Relaxed structures: GdMn2Ge2

In GdMn2Ge2, every Mn atom was replaced by V, Fe, Co or Hf. Each began in the structure of GdMn2Ge2, and the atoms and the lattice relaxed within its symmetry.

GdMn2Ge2 (I4/mmm), spin-polarized, relaxed in PBE (VASP):
{"group": "I4/mmm", "cell": {"a": 3.957, "c": 10.891}, "sites": [["Gd", "2a", 0, 0, 0], ["Ge", "4e", 0, 0, 0.3795], ["Mn", "4d", 0, 0.5, 0.25]]}

GdCo2Ge2 (I4/mmm), spin-polarized, relaxed in PBE (VASP):
{"group": "I4/mmm", "cell": {"a": 3.978, "c": 10.18}, "sites": [["Co", "4d", 0, 0.5, 0.25], ["Gd", "2a", 0, 0, 0], ["Ge", "4e", 0, 0, 0.371]]}

GdV2Ge2 (I4/mmm), held on the lattice of GdMn2Ge2, spin-polarized, relaxed in PBE (VASP):
{"group": "I4/mmm", "cell": {"a": 3.957, "c": 10.891}, "sites": [["Gd", "2a", 0, 0, 0], ["Ge", "4e", 0, 0, 0.3883], ["V", "4d", 0, 0.5, 0.25]]}
